Computed properties of KAgBiCl5 (Pmmm)

KAgBiCl5 was built from K2AlF5 (P4/mmm) by replacing 50% of the K by Ag in an ordered pattern, then replacing Al by Bi, then replacing F by Cl.

PBEsol: plane-wave DFT (GPAW), gave the structure
PET-MAD-S 1.6: machine-learned potential, relaxed for itself

Computing times, on virtual CPUs of a shared server
Method | k-points | One run
PBEsol (GPAW) | 4×3×5 | 2.7 min on 2 CPUs
PET-MAD-S 1.6 | n/a | under 1 s on 1 CPU
One run is the wall time to compute the 8-atom cell from scratch, at fixed geometry with those k-points, plus any analysis of its bands, orbitals and charges, which differs between methods.

A machine-learned potential finds that this structure, once disturbed, distorts and gains at least 209 meV per atom. Spin-orbit coupling is left out of the properties listed below, though the crystal holds Bi.

The crystal is orthorhombic (Pmmm). Its primitive cell in fractional coordinates:
a, b, c = 7.048, 7.279, 5.16 Å; α, β, γ = 90°, 90°, 90°
Cl 0.7302 0.7451 0
Cl 0.2698 0.7451 0
Cl 0.7302 0.2549 0
Cl 0 0 0.5
Cl 0.2698 0.2549 0
Bi 0 0 0
Ag 0.5 0 0.5
K 0 0.5 0.5

Bi has 6 Cl at 2.58 to 2.66 Å.

Property | PBEsol | PET-MAD-S 1.6
Band gap (eV) | 0.65 | n/a
Formation energy (eV/atom) | −0.856 | −1.044
Volume per atom (Å³) | 33.09 | 34.22
Harmonic-mean electron mass (m_e) | 0.742 | n/a
Harmonic-mean hole mass (m_e) | 0.43 | n/a

In PBEsol the gap is indirect; the valence edge is mainly Cl p and Bi s; the conduction edge is mainly Ag s.

At 0 K, PET-MAD-S 1.6 finds it unstable, with imaginary vibration at the zone centre (down to 94i cm⁻¹).